Relaxed structures: Cr3Co4Zn

In Cr3Co4Zn, every Cr atom was replaced by Mn, Nb or Hf. Each began in the structure of Cr3Co4Zn, and the atoms and the lattice relaxed within its symmetry.

Mn3Co4Zn (R-3m), spin-polarized, relaxed in PBEsol:
{"group": "R-3m", "cell": {"a": 3.956, "c": 19.434}, "sites": [["Co", "6c", 0, 0, 0.1213], ["Co", "6c", 0, 0, 0.3723], ["Mn", "3a", 0, 0, 0], ["Mn", "6c", 0, 0, 0.2477], ["Zn", "3b", 0, 0, 0.5]]}

Mn3Co4Zn (R-3m), spin-polarized, relaxed in r2SCAN+rVV10:
{"group": "R-3m", "cell": {"a": 4.027, "c": 19.719}, "sites": [["Co", "6c", 0, 0, 0.123], ["Co", "6c", 0, 0, 0.3752], ["Mn", "3a", 0, 0, 0], ["Mn", "6c", 0, 0, 0.2493], ["Zn", "3b", 0, 0, 0.5]]}

Mn3Co4Zn (R-3m), spin-polarized, relaxed in HSE06 (doubtful):
{"group": "R-3m", "cell": {"a": 4.304, "c": 20.667}, "sites": [["Co", "6c", 0, 0, 0.1281], ["Co", "6c", 0, 0, 0.3777], ["Mn", "3a", 0, 0, 0], ["Mn", "6c", 0, 0, 0.256], ["Zn", "3b", 0, 0, 0.5]]}

Nb3Co4Zn (R-3m), spin-polarized, relaxed in PBEsol:
{"group": "R-3m", "cell": {"a": 4.233, "c": 20.67}, "sites": [["Co", "6c", 0, 0, 0.1196], ["Co", "6c", 0, 0, 0.3715], ["Nb", "3a", 0, 0, 0], ["Nb", "6c", 0, 0, 0.2426], ["Zn", "3b", 0, 0, 0.5]]}

Nb3Co4Zn (R-3m), spin-polarized, relaxed in r2SCAN+rVV10:
{"group": "R-3m", "cell": {"a": 4.25, "c": 20.989}, "sites": [["Co", "6c", 0, 0, 0.1219], ["Co", "6c", 0, 0, 0.3734], ["Nb", "3a", 0, 0, 0], ["Nb", "6c", 0, 0, 0.2438], ["Zn", "3b", 0, 0, 0.5]]}

Nb3Co4Zn (R-3m), spin-polarized, relaxed in HSE06:
{"group": "R-3m", "cell": {"a": 4.294, "c": 21.274}, "sites": [["Co", "6c", 0, 0, 0.1229], ["Co", "6c", 0, 0, 0.3734], ["Nb", "3a", 0, 0, 0], ["Nb", "6c", 0, 0, 0.245], ["Zn", "3b", 0, 0, 0.5]]}

Hf3Co4Zn (R-3m), spin-polarized, relaxed in PBEsol:
{"group": "R-3m", "cell": {"a": 4.302, "c": 21.197}, "sites": [["Co", "6c", 0, 0, 0.1223], ["Co", "6c", 0, 0, 0.3737], ["Hf", "3a", 0, 0, 0], ["Hf", "6c", 0, 0, 0.2432], ["Zn", "3b", 0, 0, 0.5]]}

Hf3Co4Zn (R-3m), spin-polarized, relaxed in r2SCAN+rVV10:
{"group": "R-3m", "cell": {"a": 4.333, "c": 21.345}, "sites": [["Co", "6c", 0, 0, 0.1226], ["Co", "6c", 0, 0, 0.3739], ["Hf", "3a", 0, 0, 0], ["Hf", "6c", 0, 0, 0.2432], ["Zn", "3b", 0, 0, 0.5]]}

Hf3Co4Zn (R-3m), spin-polarized, relaxed in HSE06 (doubtful):
{"group": "R-3m", "cell": {"a": 4.432, "c": 21.959}, "sites": [["Co", "6c", 0, 0, 0.1233], ["Co", "6c", 0, 0, 0.3735], ["Hf", "3a", 0, 0, 0], ["Hf", "6c", 0, 0, 0.245], ["Zn", "3b", 0, 0, 0.5]]}

Nb3Co4Zn (R-3m), held on the lattice of Cr3Co4Zn, relaxed in r2SCAN:
{"group": "R-3m", "cell": {"a": 3.987, "c": 19.654}, "sites": [["Co", "6c", 0, 0, 0.1272], ["Co", "6c", 0, 0, 0.3826], ["Nb", "3a", 0, 0, 0], ["Nb", "6c", 0, 0, 0.2482], ["Zn", "3b", 0, 0, 0.5]]}

Nb3Co4Zn (R-3m), held on the lattice of Cr3Co4Zn, relaxed in PBEsol:
{"group": "R-3m", "cell": {"a": 3.964, "c": 19.508}, "sites": [["Co", "6c", 0, 0, 0.1271], ["Co", "6c", 0, 0, 0.3818], ["Nb", "3a", 0, 0, 0], ["Nb", "6c", 0, 0, 0.2484], ["Zn", "3b", 0, 0, 0.5]]}

Nb3Co4Zn (R-3m), held on the lattice of Cr3Co4Zn, relaxed in r2SCAN+rVV10:
{"group": "R-3m", "cell": {"a": 3.976, "c": 19.587}, "sites": [["Co", "6c", 0, 0, 0.1273], ["Co", "6c", 0, 0, 0.3826], ["Nb", "3a", 0, 0, 0], ["Nb", "6c", 0, 0, 0.2483], ["Zn", "3b", 0, 0, 0.5]]}

Nb3Co4Zn (R-3m), held on the lattice of Cr3Co4Zn, relaxed in HSE06:
{"group": "R-3m", "cell": {"a": 4.127, "c": 20.746}, "sites": [["Co", "6c", 0, 0, 0.1278], ["Co", "6c", 0, 0, 0.3872], ["Nb", "3a", 0, 0, 0], ["Nb", "6c", 0, 0, 0.2493], ["Zn", "3b", 0, 0, 0.5]]}
